Computed properties of NpBi2 (Cmce)

This crystal was built from NpSb2 (Cmce) by replacing Sb by Bi.

Our DFT code relaxed the cell in PBEsol, with our DFT code's soft PAW datasets, plane waves to 420 eV, Gaussian smearing of 0.1 eV. That geometry also served for the hybrid HSE06 (our DFT code).

Computing times, on virtual CPUs of a shared AMD EPYC server
Method | k-points | One run
PBEsol (our DFT code) | 7×7×2 | 99 s on 6 CPUs
r2SCAN (our DFT code) | 7×7×2 | 1.7 min on 16 CPUs
SCAN+rVV10 (VASP) | 7×7×2 | not given
HSE06 (our DFT code) | 7×7×2 | 42 min on 16 CPUs
One run is the wall time to compute the 12-atom cell from scratch, at fixed geometry with those k-points, plus any analysis of its bands, orbitals and charges, which differs between methods.

In compounds of U, Np and Pu the orbital moment opposes the spin and is usually the larger, so a spin moment doesn't compare with a measured moment. Several 5f metals to which DFT gives moments, such as δ-Pu and UAl2, really have no magnetic order. Spin-orbit coupling is strong in a 5f shell, and a method leaves it out unless its name or settings say otherwise. Spin-orbit coupling splits 5f bands by about 1 eV, so the gaps, masses and densities of states of a method without it are rough. PBEsol: Without a Hubbard U, the 5f levels lie too near the Fermi level, and PBEsol's volumes for magnetic 5f compounds are typically 4 to 5% below the measured ones. HSE06: A partly filled 5f shell can settle in one of several states, which need not be the lowest, nor the same in every cell. HSE06 tends to make a metal's bands too wide and its moments too large, so a GGA is often nearer to measurement. The density of states is a broadened average over interpolated bands, and can be 20% or more from the value at the Fermi level itself. Bulk NpBi2 was computed with parallel spins. At its relaxed geometry under PBEsol, the lower of two antiparallel starts ends within 15 meV per magnetic atom, so the true order is left open.

Method | Formation energy (eV/atom) | Spin moment per atom (μB) | Volume per atom (Å³) | Density of states within 0.4 eV of E_F (states/eV per atom)
PBEsol | 0.146 | 1.28 | 28.63 | 2.48
HSE06 | n/a | 1.31 | n/a | 0.39

It has no band gap in PBEsol, and the states at the Fermi level are mainly Np f. It has none in HSE06 either. r2SCAN in our DFT code disagrees on the formation energy, giving −0.439 eV/atom. The machine-learned potential MACE-MPA-0 disagrees on the formation energy, giving 0.006 eV/atom.

At 0 K, the machine-learned potential MACE-MPA-0 finds a vibration that is very soft or unstable. In PBEsol it is unstable against its elements.

{"space_group": "Cmce (No. 64)", "abc_angstrom": [6.34, 6.314, 17.165], "angles": [90, 90, 90], "sites": [["Bi", "8f", 0, 0.1433, 0.0744], ["Bi", "8e", 0.25, 0.3785, 0.25], ["Np", "8f", 0, 0.141, 0.3965]]}